Relaxed structures: VMoNi4

Films of VMoNi4 with (100) faces were cut to different thicknesses. Each has the bulk's composition, and bare surfaces. Indices refer to the conventional cell of the ordered crystal (C2/m). The in-plane lattice was held at the bulk's, and all atoms relaxed.

VMoNi4 (C2/m), relaxed in PBE (Quantum ESPRESSO):
{"group": "C2/m", "cell": {"a": 4.452, "b": 7.658, "c": 4.45, "beta": 109.49}, "sites": [["Mo", "2d", 0, 0.5, 0.5], ["Ni", "4g", 0, 0.3303, 0], ["Ni", "4h", 0, 0.1675, 0.5], ["V", "2a", 0, 0, 0]]}

The (100) surface of VMoNi4 (C2/m), 4.2 Å film, relaxed in PBE (Quantum ESPRESSO):
12
Lattice="4.45 0 0 0 7.6586 0 0 0 15.0987" pbc="T T F"
Mo 2.958 0 6.563
Ni 0.747 1.293 6.552
Ni 2.97 2.561 6.555
V 0.75 3.829 6.595
Ni 2.97 5.098 6.555
Ni 0.747 6.366 6.552
V 1.48 0 8.503
Ni 3.71 1.268 8.543
Ni 1.484 2.537 8.547
Mo 3.722 3.829 8.536
Ni 1.484 5.122 8.547
Ni 3.71 6.39 8.543

The (100) surface of VMoNi4 (C2/m), 6.3 Å film, relaxed in PBE (Quantum ESPRESSO):
18
Lattice="4.45 0 0 0 7.6586 0 0 0 17.1974" pbc="T T F"
Ni 3.005 2.546 6.544
Ni 3.005 5.113 6.544
Mo 3.021 0 6.557
Ni 0.782 1.295 6.555
V 0.829 3.829 6.586
Ni 0.782 6.364 6.555
V 1.487 0 8.599
Ni 3.712 1.263 8.599
Ni 1.487 2.537 8.599
Mo 3.712 3.829 8.599
Ni 1.487 5.122 8.599
Ni 3.712 6.396 8.599
Mo 4.403 0 10.64
Ni 2.192 1.295 10.642
V 2.145 3.829 10.611
Ni 2.192 6.364 10.642
Ni 4.419 2.546 10.653
Ni 4.419 5.113 10.653

The (100) surface of VMoNi4 (C2/m), 8.4 Å film, relaxed in PBE (Quantum ESPRESSO):
24
Lattice="4.45 0 0 0 7.6586 0 0 0 19.2961" pbc="T T F"
Mo 3.023 0 6.528
Ni 2.981 2.547 6.547
Ni 2.981 5.111 6.547
Ni 0.765 1.296 6.557
V 0.82 3.829 6.573
Ni 0.765 6.362 6.557
V 1.483 0 8.561
Ni 3.694 1.27 8.591
Ni 1.47 2.537 8.607
Mo 3.697 3.829 8.58
Ni 1.47 5.122 8.607
Ni 3.694 6.389 8.591
Mo 0.021 0 10.716
Ni 2.248 1.292 10.689
Ni 0.024 2.559 10.705
V 2.234 3.829 10.735
Ni 0.024 5.099 10.705
Ni 2.248 6.366 10.689
V 2.897 0 12.723
Ni 0.737 1.282 12.75
Ni 2.952 2.533 12.739
Ni 2.952 5.125 12.739
Ni 0.737 6.377 12.75
Mo 0.695 3.829 12.768
